Relaxed structures: Zr8ZnN4

One point defect at a time was put into Zr8ZnN4: Zr vacancy (site 1 of 2); Zr vacancy (site 2 of 2). The perfect cell has 26 atoms. Its lattice was held, and the atoms relaxed.

A neutral Zr vacancy (site 1 of 2) in Zr8ZnN4 (P-1), 26-atom cell, relaxed in r2SCAN:
25
Lattice="0 0 6.585 5.655 5.6544 -1.6463 -5.6545 5.6539 1.6463" pbc="T T T"
Zn 5.641 5.654 -1.628
N 1.768 3.524 -0.009
Zr 3.596 7.273 -0.01
Zr 0.429 7.404 0.016
N -2.078 3.909 1.643
Zr 1.919 5.159 1.648
Zn 5.641 5.658 1.63
Zr 1.661 2.056 1.66
N 2.066 7.391 1.651
Zr -1.645 9.136 1.652
Zr -0.474 3.923 3.206
Zr -3.623 4.011 3.241
N 1.757 3.566 3.304
Zr 0.428 7.404 3.277
Zr 3.586 7.367 3.299
N -1.738 7.723 3.334
Zr 1.663 2.051 4.923
N -2.097 3.992 4.944
Zr 1.837 5.177 4.942
Zr -1.83 6.162 4.938
N 2.048 7.412 4.935
Zr -1.603 9.289 4.937
N -1.753 7.719 6.539
Zr -3.609 4.016 6.635
Zr -0.462 3.915 6.667

A neutral Zr vacancy (site 1 of 2) in Zr8ZnN4 (P-1), 26-atom cell, relaxed in PBEsol (doubtful: it relaxed to a cell whose proportions differ from the given one's by over 8%):
25
Lattice="0 0 6.5225 5.6101 5.6093 -1.6306 -5.6092 5.6083 1.6306" pbc="T T T"
Zn 5.58 5.6 -1.615
N 1.747 3.522 -0.007
Zr 3.565 7.225 -0.009
Zr 0.428 7.348 0.014
Zr 1.653 2.038 1.637
N -2.047 3.891 1.629
Zr 1.903 5.12 1.628
Zn 5.606 5.607 1.618
N 2.039 7.337 1.633
Zr -1.64 9.062 1.633
Zr -0.472 3.893 3.187
Zr -3.58 3.979 3.218
Zr 0.424 7.344 3.247
N 1.739 3.547 3.27
Zr 3.556 7.312 3.268
N -1.731 7.643 3.293
Zr 1.654 2.034 4.883
N -2.056 3.942 4.896
Zr 1.835 5.137 4.895
Zr -1.815 6.109 4.893
N 2.018 7.356 4.889
Zr -1.603 9.206 4.891
N -1.74 7.64 6.487
Zr -0.466 3.885 6.593
Zr -3.571 3.984 6.567

A neutral Zr vacancy (site 2 of 2) in Zr8ZnN4 (P-1), 26-atom cell, relaxed in r2SCAN:
25
Lattice="0 0 6.585 5.655 5.6544 -1.6463 -5.6545 5.6539 1.6463" pbc="T T T"
N 1.679 3.598 0.001
Zr 3.571 7.323 0.002
Zr 0.438 7.449 -0.026
Zr 1.693 2.095 1.616
Zr 1.822 5.163 1.608
Zr -1.837 6.175 1.649
N -2.093 3.915 1.66
N 1.977 7.433 1.655
Zn 0.084 0.121 3.334
N 1.815 3.574 3.287
Zr -0.431 3.839 3.279
Zr -3.568 4.036 3.292
Zr 3.574 7.284 3.289
Zr 0.441 7.432 3.322
N -1.747 7.66 3.377
N -2.075 3.857 4.931
Zr -1.807 6.045 4.937
N 2.034 7.386 4.933
Zr -1.6 9.191 4.931
Zr 1.703 2.092 4.968
Zr 1.853 5.131 4.981
Zn 0.032 0.099 6.543
N -1.747 7.67 6.495
Zr -0.523 3.86 6.6
Zr -3.64 4.027 6.589

A neutral Zr vacancy (site 2 of 2) in Zr8ZnN4 (P-1), 26-atom cell, relaxed in PBEsol (doubtful: it relaxed to a cell whose proportions differ from the given one's by over 8%):
25
Lattice="0 0 6.5225 5.6101 5.6093 -1.6306 -5.6092 5.6083 1.6306" pbc="T T T"
N 1.675 3.577 0
Zr 3.546 7.27 0.002
Zr 0.432 7.399 -0.017
Zr 1.675 2.074 1.607
N -2.064 3.888 1.644
Zr 1.816 5.117 1.595
Zr -1.822 6.131 1.632
N 1.981 7.357 1.637
Zr -0.434 3.805 3.249
Zn 0.082 0.104 3.295
N 1.786 3.561 3.258
Zr -3.546 3.991 3.261
Zr 3.545 7.233 3.258
Zr 0.434 7.391 3.28
N -1.736 7.599 3.334
Zr 1.684 2.073 4.915
N -2.046 3.826 4.883
Zr 1.836 5.093 4.931
Zr -1.79 5.998 4.889
N 2.011 7.326 4.888
Zr -1.605 9.116 4.888
N -1.737 7.604 6.445
Zn 0.033 0.086 6.487
Zr -0.516 3.836 6.537
Zr -3.599 3.984 6.526
